Relaxed structures: TaPd6Zn

One point defect at a time was put into TaPd6Zn: Zn vacancy; C interstitial. The perfect cell has 32 atoms. Its lattice was held, and the atoms relaxed.

A neutral Zn vacancy in TaPd6Zn (P4/mmm), 32-atom cell, relaxed in r2SCAN:
{"group": "I4/mmm", "cell": {"a": 7.846, "c": 15.468}, "sites": [["Pd", "8f", 0.25, 0.25, 0.25], ["Pd", "8h", 0.2441, 0.2441, 0.5], ["Pd", "16n", 0, 0.2499, 0.125], ["Pd", "16n", 0, 0.2501, 0.3721], ["Ta", "4d", 0, 0.5, 0.25], ["Ta", "4e", 0, 0, 0.247], ["Zn", "2b", 0, 0, 0.5], ["Zn", "4c", 0, 0.5, 0]]}

A neutral Zn vacancy in TaPd6Zn (P4/mmm), 32-atom cell, relaxed in PBEsol:
{"group": "I4/mmm", "cell": {"a": 7.799, "c": 15.352}, "sites": [["Pd", "8f", 0.25, 0.25, 0.25], ["Pd", "8h", 0.2454, 0.2454, 0.5], ["Pd", "16n", 0, 0.2495, 0.1245], ["Pd", "16n", 0, 0.2501, 0.3728], ["Ta", "4d", 0, 0.5, 0.25], ["Ta", "4e", 0, 0, 0.2471], ["Zn", "2b", 0, 0, 0.5], ["Zn", "4c", 0, 0.5, 0]]}

A neutral C interstitial in TaPd6Zn (P4/mmm), 32-atom cell, relaxed in r2SCAN:
{"group": "Immm", "cell": {"a": 7.846, "b": 7.846, "c": 15.468}, "sites": [["C", "2d", 0, 0.5, 0], ["Pd", "4e", 0.247, 0.5, 0.5], ["Pd", "4f", 0.2378, 0, 0.5], ["Pd", "4i", 0, 0, 0.1258], ["Pd", "4i", 0, 0, 0.3753], ["Pd", "4j", 0, 0.5, 0.1323], ["Pd", "4j", 0, 0.5, 0.376], ["Pd", "8m", 0.2475, 0, 0.2499], ["Pd", "16o", 0.2481, 0.2515, 0.3753], ["Ta", "4g", 0, 0.2317, 0], ["Ta", "4h", 0, 0.2511, 0.5], ["Zn", "8l", 0, 0.2496, 0.2507]]}

A neutral C interstitial in TaPd6Zn (P4/mmm), 32-atom cell, relaxed in PBEsol:
{"group": "Immm", "cell": {"a": 7.799, "b": 7.799, "c": 15.352}, "sites": [["C", "2d", 0, 0.5, 0], ["Pd", "4e", 0.2468, 0.5, 0.5], ["Pd", "4f", 0.2394, 0, 0.5], ["Pd", "4i", 0, 0, 0.1264], ["Pd", "4i", 0, 0, 0.3755], ["Pd", "4j", 0, 0.5, 0.1317], ["Pd", "4j", 0, 0.5, 0.3756], ["Pd", "8m", 0.2479, 0, 0.2501], ["Pd", "16o", 0.2482, 0.2514, 0.375], ["Ta", "4g", 0, 0.2306, 0], ["Ta", "4h", 0, 0.251, 0.5], ["Zn", "8l", 0, 0.2497, 0.2508]]}
